Relaxed structures from a DFT study of interstitial F in SiO2 (P3221)

They can include metastable forms and reference structures, such as a clean host or a free molecule. Learned potentials proposed many of the starting structures, and made any amorphous part.

A periodic cell (48 O and 24 Si atoms), relaxed in HSE06:
72
Lattice="-4.9196 -8.521 0 -9.8392 0 0 0 0 -10.8317" pbc="T T T"
Si -3.619 -6.241 -10.829
Si -6.079 -1.995 -10.826
Si -1.164 -1.987 -10.83
O -12.006 -6.018 -10.175
O -7.1 -5.995 -10.187
O -9.541 -1.772 -10.198
O -4.627 -1.74 -10.181
O -9.55 -6.773 -9.682
O -4.646 -6.712 -9.678
O -7.082 -2.489 -9.663
O -2.165 -2.472 -9.664
Si -10.995 -6.52 -9.026
Si -6.096 -6.486 -9.021
Si -8.539 -2.248 -9.027
Si -3.621 -2.237 -9.022
O -11.507 -7.899 -8.374
O -6.605 -7.872 -8.385
O -9.044 -3.625 -8.368
O -4.143 -3.618 -8.381
O -10.911 -5.396 -7.874
O -6.016 -5.372 -7.86
O -8.484 -1.111 -7.885
O -3.549 -1.123 -7.858
Si -12.465 -8.504 -7.228
Si -7.524 -8.51 -7.216
Si -9.982 -4.257 -7.22
Si -5.073 -4.236 -7.216
O -13.397 -7.353 -6.6
O -8.45 -7.377 -6.552
O -10.926 -3.124 -6.578
O -6.002 -3.093 -6.567
O -9.055 -4.88 -6.058
O -4.138 -4.861 -6.059
O -6.636 -0.607 -6.053
O -1.654 -0.618 -6.076
Si -8.534 -6.251 -5.401
Si -3.624 -6.248 -5.427
Si -6.089 -1.976 -5.408
Si -1.161 -2.003 -5.422
O -12.005 -6.025 -4.783
O -9.552 -1.775 -4.763
O -4.637 -1.71 -4.765
O -7.087 -5.994 -4.747
O -4.625 -6.75 -4.268
O -2.185 -2.489 -4.276
O -9.544 -6.744 -4.245
O -7.085 -2.483 -4.245
Si -11.003 -6.501 -3.612
Si -6.071 -6.509 -3.604
Si -8.54 -2.245 -3.602
Si -3.631 -2.234 -3.618
O -6.589 -7.895 -2.971
O -4.17 -3.613 -2.992
O -11.517 -7.871 -2.945
O -9.04 -3.619 -2.934
O -10.941 -5.362 -2.473
O -8.476 -1.107 -2.461
O -5.984 -5.409 -2.426
O -3.532 -1.134 -2.443
Si -12.456 -8.506 -1.799
Si -7.521 -8.508 -1.805
Si -10.005 -4.24 -1.801
Si -5.06 -4.246 -1.806
O -8.456 -7.361 -1.172
O -10.949 -3.102 -1.164
O -13.393 -7.375 -1.143
O -6.001 -3.124 -1.143
O -4.092 -4.853 -0.666
O -9.095 -4.876 -0.632
O -6.605 -0.624 -0.649
O -1.672 -0.599 -0.637
Si -8.55 -6.254 -0.004

A periodic cell (48 O and 24 Si atoms), relaxed in DD-RSH-CAM:
72
Lattice="-4.9196 -8.521 0 -9.8392 0 0 0 0 -10.8317" pbc="T T T"
Si -6.096 -2.03 -10.831
O -12.083 -6.028 -10.117
O -7.17 -6.029 -10.125
O -9.609 -1.786 -10.14
O -4.694 -1.761 -10.129
O -9.624 -6.757 -9.741
O -4.708 -6.729 -9.741
O -7.151 -2.486 -9.728
O -2.234 -2.47 -9.724
Si -11.018 -6.489 -9.028
Si -6.104 -6.483 -9.023
Si -8.557 -2.229 -9.03
Si -3.641 -2.223 -9.026
O -11.494 -7.831 -8.324
O -6.582 -7.833 -8.332
O -9.03 -3.569 -8.319
O -4.128 -3.57 -8.335
O -5.963 -5.351 -7.914
O -10.87 -5.349 -7.927
O -8.424 -1.081 -7.935
O -3.506 -1.09 -7.915
Si -9.949 -4.264 -7.221
Si -5.034 -4.261 -7.222
Si -7.5 0.001 -7.227
Si -2.573 -0.004 -7.222
O -13.343 -7.435 -6.522
O -8.407 -7.439 -6.508
O -10.874 -3.183 -6.513
O -5.953 -3.175 -6.51
O -9.029 -4.957 -6.123
O -4.103 -4.947 -6.126
O -6.579 -0.692 -6.128
O -1.644 -0.696 -6.13
Si -13.468 -6.291 -5.421
Si -8.544 -6.292 -5.413
Si -11.012 -2.037 -5.418
Si -6.091 -2.027 -5.416
O -12.06 -6.046 -4.726
O -7.141 -6.028 -4.712
O -9.611 -1.783 -4.713
O -4.688 -1.759 -4.718
O -9.598 -6.741 -4.306
O -4.682 -6.734 -4.311
O -7.144 -2.472 -4.309
O -2.234 -2.482 -4.318
Si -11.005 -6.478 -3.614
Si -6.087 -6.486 -3.609
Si -8.548 -2.215 -3.609
Si -3.635 -2.22 -3.615
O -11.478 -7.81 -2.89
O -6.569 -7.832 -2.914
O -4.128 -3.563 -2.923
O -9.015 -3.55 -2.884
O -5.955 -5.351 -2.499
O -10.875 -5.318 -2.53
O -8.418 -1.055 -2.527
O -3.491 -1.086 -2.506
Si -12.411 -8.508 -1.805
Si -7.492 -8.512 -1.808
Si -5.032 -4.255 -1.809
Si -9.96 -4.241 -1.804
O -13.333 -7.426 -1.096
O -8.416 -7.415 -1.119
O -10.896 -3.156 -1.112
O -5.952 -3.172 -1.099
O -9.06 -4.939 -0.692
O -4.099 -4.938 -0.716
O -6.584 -0.695 -0.706
O -1.66 -0.672 -0.694
Si -8.569 -6.286 -0.006
Si -3.64 -6.282 -0.001
Si -1.181 -2.022 0

A periodic cell (1 F, 48 O and 24 Si atoms, net moment 1 μB), relaxed in HSE06:
73
Lattice="-4.9196 -8.521 0 -9.8392 0 0 0 0 -10.8317" pbc="T T T"
Si -13.416 -6.833 -10.552
O -9.573 -2.031 -10.193
O -4.63 -1.698 -10.196
O -4.959 -6.185 -10.068
O -7.411 -5.78 -10.045
O -12.123 -6.135 -9.914
F -13.493 -8.235 -9.802
O -9.666 -6.967 -9.742
O -2.211 -2.552 -9.696
O -7.067 -2.487 -9.71
Si -6.236 -6.284 -9.089
Si -8.515 -2.358 -9.024
Si -3.629 -2.202 -9.036
Si -10.987 -6.658 -8.89
O -6.529 -7.76 -8.492
O -8.938 -3.759 -8.353
O -4.192 -3.527 -8.33
O -11.395 -8.034 -8.172
O -3.455 -1.039 -7.934
O -10.782 -5.512 -7.784
O -6.062 -5.296 -7.836
O -8.449 -1.293 -7.808
Si -7.401 -8.447 -7.307
Si -9.892 -4.318 -7.186
Si -5.086 -4.201 -7.182
Si -7.578 -0.105 -7.158
O -13.476 -7.434 -6.669
O -8.308 -7.334 -6.573
O -10.859 -3.158 -6.619
O -5.998 -3.095 -6.464
O -1.513 -0.608 -6.208
O -4.126 -4.909 -6.098
O -8.976 -4.863 -5.975
O -6.763 -0.659 -5.882
Si -13.454 -6.313 -5.505
Si -10.927 -1.994 -5.505
Si -8.448 -6.26 -5.378
Si -6.108 -1.999 -5.293
O -11.952 -6.129 -4.957
O -9.49 -1.812 -4.803
O -7.022 -6.015 -4.678
O -4.644 -1.673 -4.712
O -2.153 -2.411 -4.365
O -9.497 -6.795 -4.274
O -4.555 -6.782 -4.279
O -7.053 -2.568 -4.114
Si -10.996 -6.559 -3.734
Si -5.976 -6.535 -3.569
Si -8.55 -2.289 -3.581
Si -3.564 -2.188 -3.635
O -11.502 -7.935 -3.069
O -4.073 -3.597 -3.023
O -6.482 -7.914 -2.918
O -9.099 -3.645 -2.918
O -11.044 -5.376 -2.638
O -8.513 -1.114 -2.472
O -5.851 -5.43 -2.398
O -3.449 -1.125 -2.433
Si -12.429 -8.52 -1.893
Si -10.146 -4.286 -1.874
Si -7.434 -8.518 -1.765
Si -4.979 -4.208 -1.845
O -13.281 -7.295 -1.259
O -11.076 -3.126 -1.254
O -8.361 -7.361 -1.148
O -5.958 -3.151 -1.148
O -6.566 -0.642 -0.754
O -9.363 -4.99 -0.666
O -3.851 -4.687 -0.719
O -1.609 -0.635 -0.592
Si -8.703 -6.287 0
Si -11.031 -2.086 -0.014
Si -6.064 -1.986 -0.028

A periodic cell (1 F, 48 O and 24 Si atoms, net moment 1 μB), relaxed in DD-RSH-CAM:
73
Lattice="-4.9196 -8.521 0 -9.8392 0 0 0 0 -10.8317" pbc="T T T"
Si -8.699 -6.323 -10.828
Si -13.45 -6.902 -10.524
O -5.01 -6.309 -10.092
O -9.646 -2.009 -10.099
O -4.721 -1.687 -10.12
O -7.458 -5.855 -9.971
O -12.218 -6.147 -9.871
F -13.451 -8.29 -9.807
O -9.766 -6.919 -9.815
O -7.145 -2.49 -9.76
O -2.295 -2.51 -9.763
Si -6.233 -6.29 -9.077
Si -8.538 -2.342 -9.009
Si -3.653 -2.153 -9.034
Si -11.035 -6.63 -8.911
O -6.493 -7.709 -8.397
O -8.949 -3.724 -8.333
O -4.148 -3.448 -8.268
O -11.421 -7.982 -8.172
O -3.421 -0.976 -7.989
O -5.994 -5.224 -7.929
O -10.768 -5.489 -7.838
O -8.393 -1.294 -7.809
Si -7.367 -8.457 -7.29
Si -9.878 -4.339 -7.201
Si -5.039 -4.194 -7.192
Si -7.548 -0.109 -7.163
O -13.438 -7.486 -6.61
O -10.82 -3.22 -6.572
O -8.256 -7.4 -6.504
O -5.934 -3.138 -6.413
O -1.487 -0.688 -6.268
O -4.104 -4.971 -6.165
O -8.963 -4.943 -6.047
O -6.704 -0.691 -5.945
Si -13.474 -6.336 -5.503
Si -10.941 -2.035 -5.515
Si -8.473 -6.297 -5.378
Si -6.111 -2.013 -5.305
O -12.024 -6.14 -4.881
O -9.558 -1.832 -4.761
O -4.704 -1.659 -4.657
O -7.106 -6.025 -4.619
O -2.224 -2.398 -4.443
O -9.567 -6.794 -4.334
O -4.636 -6.742 -4.332
O -7.114 -2.544 -4.185
Si -11.01 -6.536 -3.72
Si -3.574 -2.143 -3.654
Si -6.003 -6.478 -3.568
Si -8.563 -2.253 -3.592
O -11.478 -7.875 -3.001
O -4.055 -3.513 -2.99
O -9.079 -3.57 -2.875
O -6.446 -7.815 -2.84
O -10.964 -5.34 -2.667
O -5.834 -5.327 -2.479
O -8.473 -1.059 -2.539
O -3.375 -1.064 -2.506
Si -12.415 -8.51 -1.886
Si -10.076 -4.292 -1.867
Si -4.96 -4.163 -1.866
Si -7.385 -8.513 -1.764
O -13.262 -7.33 -1.216
O -11.002 -3.207 -1.165
O -8.316 -7.436 -1.064
O -5.904 -3.156 -1.097
O -3.863 -4.712 -0.766
O -6.59 -0.692 -0.78
O -9.247 -5.042 -0.745
O -1.564 -0.707 -0.665
Si -11.039 -2.112 -0.005
Si -6.099 -1.995 -0.014

A periodic cell (1 F, 48 O and 24 Si atoms, atomic moments summing to 0.9 μB), relaxed in r2SCAN:
73
Lattice="-4.9196 -8.521 0 -9.8392 0 0 0 0 -10.8317" pbc="T T T"
Si -13.456 -6.286 -10.753
Si -1.15 -1.988 -10.775
O -6.991 -6.12 -10.338
O -4.588 -1.71 -10.256
O -11.962 -6.073 -10.181
O -9.541 -1.672 -10.132
O -9.442 -6.749 -9.746
O -2.159 -2.482 -9.613
O -7.054 -2.391 -9.646
O -4.573 -6.791 -9.549
Si -10.88 -6.538 -9.073
Si -6.096 -6.547 -9.051
Si -3.647 -2.215 -9.04
Si -8.503 -2.147 -8.985
O -11.29 -7.973 -8.449
O -6.659 -7.915 -8.408
O -4.221 -3.582 -8.417
O -9.022 -3.53 -8.352
O -6.14 -5.313 -8.012
O -10.795 -5.422 -7.915
O -3.639 -1.083 -7.89
O -8.376 -1.01 -7.821
Si -5.178 -4.237 -7.293
Si -12.184 -8.519 -7.233
Si -7.574 -8.516 -7.215
Si -9.941 -4.242 -7.232
O -8.442 -7.333 -6.551
O -10.947 -3.17 -6.58
O -6.13 -3.134 -6.6
O -12.798 -7.191 -6.52
F -5.232 -7.127 -6.277
O -8.992 -4.824 -6.062
O -4.246 -4.848 -6.125
O -1.84 -0.737 -6.04
O -6.409 -0.643 -6.047
Si -3.973 -6.333 -5.529
Si -8.562 -6.224 -5.391
Si -6.058 -2.071 -5.394
Si -1.208 -2.064 -5.41
O -12.217 -5.941 -4.788
O -4.59 -1.95 -4.76
O -9.581 -1.733 -4.807
O -7.187 -6.002 -4.588
O -9.72 -6.717 -4.367
O -2.133 -2.642 -4.208
O -7.113 -2.46 -4.239
O -4.606 -6.604 -4.04
Si -11.131 -6.482 -3.648
Si -3.6 -2.411 -3.575
Si -8.589 -2.234 -3.633
Si -6.123 -6.525 -3.487
O -6.577 -7.984 -2.969
O -11.641 -7.86 -3.005
O -9.127 -3.624 -3.021
O -4.152 -3.761 -2.893
O -11.02 -5.354 -2.496
O -3.532 -1.247 -2.453
O -8.542 -1.135 -2.445
O -6.102 -5.454 -2.273
Si -12.525 -8.508 -1.811
Si -10.018 -4.255 -1.836
Si -2.62 -0.08 -1.826
Si -5.109 -4.313 -1.708
O -8.497 -7.431 -1.265
O -13.443 -7.389 -1.106
O -10.894 -3.129 -1.089
O -6.023 -3.118 -1.131
O -9.028 -4.927 -0.755
O -6.604 -0.596 -0.701
O -1.707 -0.639 -0.62
O -4.169 -4.897 -0.528
Si -8.471 -6.298 -0.115
Si -6.066 -1.952 -0.017
